Computed properties of BaSr3Sn2O8 (Amm2)

This crystal was derived from Ba2SnO4 (I4/mmm) by replacing 75% of the Ba by Sr in an ordered pattern.

How was it computed?
Structure relaxed by HSE06 in the program VASP. Also run on that structure: TPSS (VASP). Relaxed separately: r2SCAN (VASP) and the machine-learned potential SevenNet-0.

Computing times, on virtual CPUs of a shared Intel Xeon server
Method | k-points | One run
HSE06 (VASP) | 3×3×3 | 11 min on 16 CPUs
r2SCAN (VASP) | 4×5×5 | 3.1 min on 4 CPUs
TPSS (VASP) | 4×5×5 | 17 min on 1 CPU
r2SCAN-L (VASP) | 4×5×5 | 8.3 min on 1 CPU
HSE12 (VASP) | 2×3×3 | 3.6 min on 16 CPUs
SevenNet-0 | n/a | under 1 s on 1 CPU
One run is the wall time to compute the 14-atom cell from scratch, at fixed geometry with those k-points, plus any analysis of its bands, orbitals and charges, which differs between methods. Semilocal runs correct the energies, forces and stresses of HSE06 (VASP) for a coarse k-mesh, and a single run's time leaves them out.

A machine-learned potential finds that this structure, once disturbed, distorts and gains at least 6 meV per atom. The HSE06 k-mesh is coarse, which can put its gap about 0.05 eV off.

What does the calculation predict?
Property | Method and value
Band gap (eV) | HSE06 gives 4.49, r2SCAN gives 3.48, TPSS gives 3.05
Formation energy (eV/atom) | HSE06 gives −2.457, r2SCAN gives −2.657, SevenNet-0 gives −2.398
Volume per atom (Å³) | HSE06 gives 15.23, r2SCAN gives 15.32, SevenNet-0 gives 15.83
Harmonic-mean electron mass (m_e) | r2SCAN gives 0.372

In HSE06 the gap is direct in this ordered cell; the valence edge is mainly O p; the conduction edge is mainly Sn s and O s.

What is known of its stability?
At 0 K, SevenNet-0 finds it unstable, with imaginary vibration at the zone centre (down to 93i cm⁻¹).

Where are the atoms?
The crystal is orthorhombic, Amm2 (No. 38), with a = 5.777 Å, b = 5.777 Å, c = 12.775 Å. Its sites are O 8f (0.253, 0.253, 0.4978), 2a (0, 0, 0.8423), 2b (1/2, 0, 0.3368), 2b (1/2, 0, 0.6615), 2a (0, 0, 0.1625); Sn 2a (0, 0, 0.0012), 2b (1/2, 0, 0.4991); Ba 2a (0, 0, 0.6494); Sr 2b (1/2, 0, 0.1457), 2b (1/2, 0, 0.8552), 2a (0, 0, 0.3553). Sn has 6 O at 2.03 to 2.07 Å.